Relaxed structures: WMo

Biaxial strain was applied to WMo in the (100) plane. Positive strain is tensile. The atoms and the rest of the lattice relaxed, so that the only stress is the imposed one.

WMo (Cmmm), -1% biaxial strain in the (100) plane, relaxed in PBE (ABINIT):
{"group": "Cmmm", "cell": {"a": 3.197, "b": 4.441, "c": 13.333}, "sites": [["Mo", "2d", 0, 0, 0.5], ["Mo", "4l", 0, 0.5, 0.3344], ["W", "2b", 0, 0.5, 0], ["W", "4k", 0, 0, 0.1677]]}

WMo (Cmmm), -2% biaxial strain in the (100) plane, relaxed in PBE (ABINIT):
{"group": "Cmmm", "cell": {"a": 3.222, "b": 4.396, "c": 13.198}, "sites": [["Mo", "2d", 0, 0, 0.5], ["Mo", "4l", 0, 0.5, 0.3345], ["W", "2b", 0, 0.5, 0], ["W", "4k", 0, 0, 0.1679]]}

WMo (Cmmm), -3% biaxial strain in the (100) plane, relaxed in PBE (ABINIT):
{"group": "Cmmm", "cell": {"a": 3.25, "b": 4.351, "c": 13.063}, "sites": [["Mo", "2d", 0, 0, 0.5], ["Mo", "4l", 0, 0.5, 0.3346], ["W", "2b", 0, 0.5, 0], ["W", "4k", 0, 0, 0.168]]}

WMo (Cmmm), -3% biaxial strain in the (100) plane, other dimensions held, relaxed in PBE (ABINIT):
{"group": "Cmmm", "cell": {"a": 3.175, "b": 4.351, "c": 13.063}, "sites": [["Mo", "2d", 0, 0, 0.5], ["Mo", "4l", 0, 0.5, 0.3348], ["W", "2b", 0, 0.5, 0], ["W", "4k", 0, 0, 0.1681]]}
